Relaxed structures: In3AlGa2P3Sb3

The Al and Ga atoms of In3AlGa2P3Sb3 were arranged in different patterns on the sites that they share. All patterns used one cell of 24 atoms with 6 of these sites, and the atoms and the lattice relaxed.

In3AlGa2P3Sb3 (P31m), P31m order with 67% unlike pairs, relaxed in HSE06 (VASP):
{"group": "P31m", "cell": {"a": 7.355, "c": 6.985}, "sites": [["Al", "1a", 0, 0, 0.9878], ["Ga", "2b", "1/3", "2/3", 0.9921], ["In", "3c", 0, 0.6658, 0.532], ["P", "1a", 0, 0, 0.6487], ["P", "2b", "1/3", "2/3", 0.6513], ["Sb", "3c", 0, 0.6663, 0.1269]]}

In3AlGa2P3Sb3 (P31m), P31m order with 67% unlike pairs, relaxed in PBEsol (VASP):
{"group": "P31m", "cell": {"a": 7.332, "c": 6.961}, "sites": [["Al", "1a", 0, 0, 0.987], ["Ga", "2b", "1/3", "2/3", 0.9915], ["In", "3c", 0, 0.6655, 0.5325], ["P", "1a", 0, 0, 0.6471], ["P", "2b", "1/3", "2/3", 0.6513], ["Sb", "3c", 0, 0.6654, 0.1276]]}

In3AlGa2P3Sb3 (P31m), P31m order with 67% unlike pairs, relaxed in r2SCAN (VASP):
{"group": "P31m", "cell": {"a": 7.36, "c": 6.992}, "sites": [["Al", "1a", 0, 0, 0.9874], ["Ga", "2b", "1/3", "2/3", 0.992], ["In", "3c", 0, 0.6656, 0.5319], ["P", "1a", 0, 0, 0.649], ["P", "2b", "1/3", "2/3", 0.6521], ["Sb", "3c", 0, 0.6659, 0.1267]]}

In3AlGa2P3Sb3 (P31m), P31m order with 67% unlike pairs, relaxed in N12 (VASP):
{"group": "P31m", "cell": {"a": 7.295, "c": 6.935}, "sites": [["Al", "1a", 0, 0, 0.9884], ["Ga", "2b", "1/3", "2/3", 0.99], ["In", "3c", 0, 0.6664, 0.5332], ["P", "1a", 0, 0, 0.6507], ["P", "2b", "1/3", "2/3", 0.6502], ["Sb", "3c", 0, 0.667, 0.127]]}

In3AlGa2P3Sb3 (P31c), relaxed in PBEsol (VASP):
{"group": "P31c", "cell": {"a": 7.333, "c": 13.924}, "sites": [["Al", "2b", "1/3", "2/3", 0.5082], ["Ga", "2a", 0, 0, 0.0057], ["Ga", "2b", "1/3", "2/3", 0.0054], ["In", "6c", 0.001, 0.6678, 0.2352], ["P", "2a", 0, 0, 0.1758], ["P", "2b", "1/3", "2/3", 0.1756], ["P", "2b", "1/3", "2/3", 0.6781], ["Sb", "6c", 0.0008, 0.6677, 0.9377]]}

In3AlGa2P3Sb3 (P31c), relaxed in r2SCAN (VASP):
{"group": "P31c", "cell": {"a": 7.359, "c": 13.983}, "sites": [["Al", "2b", "1/3", "2/3", 0.4925], ["Ga", "2a", 0, 0, 0.4943], ["Ga", "2b", "1/3", "2/3", 0.9944], ["In", "6c", 0.0005, 0.3331, 0.7645], ["P", "2a", 0, 0, 0.3245], ["P", "2b", "1/3", "2/3", 0.3233], ["P", "2b", "1/3", "2/3", 0.8244], ["Sb", "6c", 0.0008, 0.3332, 0.0619]]}

In3AlGa2P3Sb3 (P31c), relaxed in N12 (VASP):
{"group": "P31c", "cell": {"a": 7.298, "c": 13.872}, "sites": [["Al", "2b", "1/3", "2/3", 0.4928], ["Ga", "2a", 0, 0, 0.4936], ["Ga", "2b", "1/3", "2/3", 0.9939], ["In", "6c", 0.0003, 0.3334, 0.765], ["P", "2a", 0, 0, 0.3236], ["P", "2b", "1/3", "2/3", 0.3237], ["P", "2b", "1/3", "2/3", 0.8238], ["Sb", "6c", 0.0003, 0.3336, 0.562]]}

In3AlGa2P3Sb3 (P31m), P31m order with 33% unlike pairs, relaxed in HSE06 (VASP):
{"group": "P31m", "cell": {"a": 7.36, "c": 13.971}, "sites": [["Al", "2b", "1/3", "2/3", 0.9931], ["Ga", "1a", 0, 0, 0.4939], ["Ga", "1a", 0, 0, 0.9953], ["Ga", "2b", "1/3", "2/3", 0.4943], ["In", "3c", 0, 0.3325, 0.7645], ["In", "3c", 0, 0.3334, 0.2647], ["P", "1a", 0, 0, 0.3235], ["P", "1a", 0, 0, 0.8244], ["P", "2b", "1/3", "2/3", 0.3238], ["P", "2b", "1/3", "2/3", 0.8231], ["Sb", "3c", 0, 0.3331, 0.5618], ["Sb", "3c", 0, "1/3", 0.0622]]}

In3AlGa2P3Sb3 (P31m), P31m order with 33% unlike pairs, relaxed in PBEsol (VASP):
{"group": "P31m", "cell": {"a": 7.333, "c": 13.924}, "sites": [["Al", "2b", "1/3", "2/3", 0.9926], ["Ga", "1a", 0, 0, 0.4934], ["Ga", "1a", 0, 0, 0.995], ["Ga", "2b", "1/3", "2/3", 0.4938], ["In", "3c", 0, 0.3322, 0.7646], ["In", "3c", 0, 0.3333, 0.265], ["P", "1a", 0, 0, 0.3237], ["P", "1a", 0, 0, 0.8247], ["P", "2b", "1/3", "2/3", 0.3239], ["P", "2b", "1/3", "2/3", 0.8225], ["Sb", "3c", 0, 0.3323, 0.0627], ["Sb", "3c", 0, 0.333, 0.5619]]}

In3AlGa2P3Sb3 (P31m), P31m order with 33% unlike pairs, relaxed in r2SCAN (VASP):
{"group": "P31m", "cell": {"a": 7.357, "c": 13.982}, "sites": [["Al", "2b", "1/3", "2/3", 0.993], ["Ga", "1a", 0, 0, 0.4938], ["Ga", "1a", 0, 0, 0.9948], ["Ga", "2b", "1/3", "2/3", 0.4939], ["In", "3c", 0, 0.3326, 0.7642], ["In", "3c", 0, 0.3332, 0.2647], ["P", "1a", 0, 0, 0.3241], ["P", "1a", 0, 0, 0.8247], ["P", "2b", "1/3", "2/3", 0.3242], ["P", "2b", "1/3", "2/3", 0.8236], ["Sb", "3c", 0, 0.3325, 0.0623], ["Sb", "3c", 0, 0.3332, 0.5616]]}

In3AlGa2P3Sb3 (P31m), P31m order with 33% unlike pairs, relaxed in N12 (VASP):
{"group": "P31m", "cell": {"a": 7.296, "c": 13.874}, "sites": [["Al", "2b", "1/3", "2/3", 0.007], ["Ga", "1a", 0, 0, 0.0058], ["Ga", "1a", 0, 0, 0.5063], ["Ga", "2b", "1/3", "2/3", 0.5064], ["In", "3c", 0, 0.6667, 0.7352], ["In", "3c", 0, 0.667, 0.2349], ["P", "1a", 0, 0, 0.1759], ["P", "1a", 0, 0, 0.6763], ["P", "2b", "1/3", "2/3", 0.176], ["P", "2b", "1/3", "2/3", 0.6763], ["Sb", "3c", 0, 0.6663, 0.9381], ["Sb", "3c", 0, 0.6666, 0.4381]]}
